Relaxed structures: RhHgPb4

A uniaxial stress strained RhHgPb4 along [100]. Positive strain is tensile. The atoms and the rest of the lattice relaxed, so that the only stress is the imposed one.

RhHgPb4 (I422), -0.75% uniaxial strain along [100], relaxed in r2SCAN (VASP):
{"group": "I222", "cell": {"a": 5.753, "b": 7.24, "c": 7.319}, "sites": [["Hg", "2a", 0, 0, 0], ["Pb", "8k", 0.249, 0.1582, 0.6583], ["Rh", "2b", 0, 0.5, 0.5]]}

RhHgPb4 (I422), -0.75% uniaxial strain along [100], relaxed in PBE (GPAW):
{"group": "I222", "cell": {"a": 5.779, "b": 7.318, "c": 7.4}, "sites": [["Hg", "2a", 0, 0, 0], ["Pb", "8k", 0.2492, 0.1575, 0.6581], ["Rh", "2b", 0, 0.5, 0.5]]}

RhHgPb4 (I422), +0.75% uniaxial strain along [100], relaxed in r2SCAN (VASP):
{"group": "I222", "cell": {"a": 5.729, "b": 7.27, "c": 7.349}, "sites": [["Hg", "2a", 0, 0, 0], ["Pb", "8k", 0.249, 0.1581, 0.6581], ["Rh", "2b", 0, 0.5, 0.5]]}

RhHgPb4 (I422), +0.75% uniaxial strain along [100], relaxed in PBE (GPAW):
{"group": "I222", "cell": {"a": 5.758, "b": 7.347, "c": 7.428}, "sites": [["Hg", "2a", 0, 0, 0], ["Pb", "8k", 0.2493, 0.1574, 0.658], ["Rh", "2b", 0, 0.5, 0.5]]}

RhHgPb4 (I422), +1.5% uniaxial strain along [100], relaxed in r2SCAN (VASP):
{"group": "I222", "cell": {"a": 5.715, "b": 7.247, "c": 7.404}, "sites": [["Hg", "2a", 0, 0, 0], ["Pb", "8k", 0.2479, 0.1581, 0.6581], ["Rh", "2b", 0, 0.5, 0.5]]}

RhHgPb4 (I422), +1.5% uniaxial strain along [100], relaxed in PBE (GPAW):
{"group": "I222", "cell": {"a": 5.745, "b": 7.323, "c": 7.484}, "sites": [["Hg", "2a", 0, 0, 0], ["Pb", "8k", 0.2484, 0.1572, 0.6581], ["Rh", "2b", 0, 0.5, 0.5]]}

RhHgPb4 (I422), +1.5% uniaxial strain along [100], other dimensions held, relaxed in r2SCAN (VASP):
{"group": "I222", "cell": {"a": 5.741, "b": 7.294, "c": 7.404}, "sites": [["Hg", "2a", 0, 0, 0], ["Pb", "8k", 0.2487, 0.1583, 0.6584], ["Rh", "2b", 0, 0.5, 0.5]]}

RhHgPb4 (I422), +1.5% uniaxial strain along [100], other dimensions held, relaxed in PBE (GPAW):
{"group": "I222", "cell": {"a": 5.768, "b": 7.373, "c": 7.484}, "sites": [["Hg", "2a", 0, 0, 0], ["Pb", "8k", 0.2488, 0.1576, 0.6581], ["Rh", "2b", 0, 0.5, 0.5]]}
